BaCrO4 (Cmcm)

The starting structure is a calculated one from the Alexandria database (agm005754755).

Method
HSE06: hybrid DFT (VASP), gave the structure
r2SCAN: meta-GGA DFT (VASP), relaxed for itself
LDA+U: local-orbital DFT (SIESTA; U = 3 eV on Cr 3d), at the HSE06 geometry
PET-MAD-S 1.6: machine-learned potential, relaxed for itself

Computing times, on virtual CPUs of a shared Intel Xeon server
Method | k-points | One run
HSE06 (VASP) | 3×3×2 | not given
r2SCAN (VASP) | 5×5×3 | not given
LDA+U (SIESTA) | 5×5×3 | 80 s on 4 CPUs
r2SCAN+rVV10 (VASP) | 5×5×3 | not given
v2-sregTM (VASP) | 5×5×3 | not given
PET-MAD-S 1.6 | n/a | under 1 s on 1 CPU
One run is the wall time to compute the 12-atom cell from scratch, at fixed geometry with those k-points, plus any analysis of its bands, orbitals and charges, which differs between methods. Semilocal runs correct the energies, forces and stresses of HSE06 (VASP) for a coarse k-mesh, and a single run's time leaves them out.

The properties listed below are for a state with no moment on Cr. The HSE06 k-mesh is coarse, which can put its gap about 0.1 eV off.

Properties
Property | Method and value
Band gap (eV) | HSE06 gives 4.15, r2SCAN gives 2.73, LDA+U gives 2.81
Formation energy (eV/atom) | HSE06 gives −2.252, r2SCAN gives −2.492
Volume per atom (Å³) | HSE06 gives 18.05, r2SCAN gives 17.97, PET-MAD-S 1.6 gives 17.87
Bulk modulus (GPa) | PET-MAD-S 1.6 gives 45
Harmonic-mean electron mass (m_e) | r2SCAN gives 1.607, LDA+U gives 1.386
Shear modulus (GPa) | PET-MAD-S 1.6 gives 14
Debye temperature from elasticity (K) | PET-MAD-S 1.6 gives 241
Highest TO phonon at Γ (cm⁻¹) | PET-MAD-S 1.6 gives 915

In HSE06 the gap is direct.

Stability
At 0 K, PBEsol in the program VASP finds no imaginary vibration at the zone centre, though PET-MAD-S 1.6 finds it unstable, with imaginary vibration in a supercell of 48 atoms (down to 43i cm⁻¹).

Structure
Orthorhombic, Cmcm (No. 63), with a = 7.834 Å, b = 6.920 Å, c = 7.991 Å
O 8f (0, 0.202, 0.587), 8g (0.333, 0.016, 1/4)
Cr 4c (0, 0.657, 1/4)
Ba 4c (0, 0.154, 1/4)

Ba has 8 O at 2.71 to 2.83 Å; Cr has 4 O at 1.63 Å.